Relaxed structures: WMoSe4

A uniaxial stress strained WMoSe4 along [010]. Positive strain is tensile. Indices refer to the conventional cell of the ordered crystal (Pmmn). On the hexagonal axes of the simpler crystal in which Mo and W aren't told apart, [010] is of the type <0001>. The atoms and the rest of the lattice relaxed, so that the only stress is the imposed one.

WMoSe4 (Pmmn), -1% uniaxial strain along [010], relaxed in PBE+D3(BJ):
{"group": "Pmmn", "origin": 2, "cell": {"a": 3.281, "b": 12.63, "c": 5.684}, "sites": [["Mo", "2b", 0.25, 0.75, 0.9176], ["Se", "4e", 0.25, 0.1173, 0.917], ["Se", "4e", 0.25, 0.6174, 0.5838], ["W", "2a", 0.25, 0.25, 0.5844]]}

WMoSe4 (Pmmn), -0.5% uniaxial strain along [010], relaxed in PBE+D3(BJ):
{"group": "Pmmn", "origin": 2, "cell": {"a": 3.28, "b": 12.694, "c": 5.682}, "sites": [["Mo", "2b", 0.25, 0.75, 0.9176], ["Se", "4e", 0.25, 0.1178, 0.917], ["Se", "4e", 0.25, 0.6179, 0.5838], ["W", "2a", 0.25, 0.25, 0.5844]]}

WMoSe4 (Pmmn), +0.5% uniaxial strain along [010], relaxed in PBE+D3(BJ):
{"group": "Pmmn", "origin": 2, "cell": {"a": 3.278, "b": 12.822, "c": 5.679}, "sites": [["Mo", "2b", 0.25, 0.75, 0.9176], ["Se", "4e", 0.25, 0.1189, 0.917], ["Se", "4e", 0.25, 0.6191, 0.5837], ["W", "2a", 0.25, 0.25, 0.5844]]}

WMoSe4 (Pmmn), +1% uniaxial strain along [010], relaxed in PBE+D3(BJ):
{"group": "Pmmn", "origin": 2, "cell": {"a": 3.277, "b": 12.885, "c": 5.677}, "sites": [["Mo", "2b", 0.25, 0.75, 0.9176], ["Se", "4e", 0.25, 0.1195, 0.917], ["Se", "4e", 0.25, 0.6196, 0.5837], ["W", "2a", 0.25, 0.25, 0.5844]]}

WMoSe4 (Pmmn), +1% uniaxial strain along [010], other dimensions held, relaxed in PBE+D3(BJ):
{"group": "Pmmn", "origin": 2, "cell": {"a": 3.279, "b": 12.885, "c": 5.68}, "sites": [["Mo", "2b", 0.25, 0.75, 0.9176], ["Se", "4e", 0.25, 0.1195, 0.917], ["Se", "4e", 0.25, 0.6197, 0.5837], ["W", "2a", 0.25, 0.25, 0.5844]]}
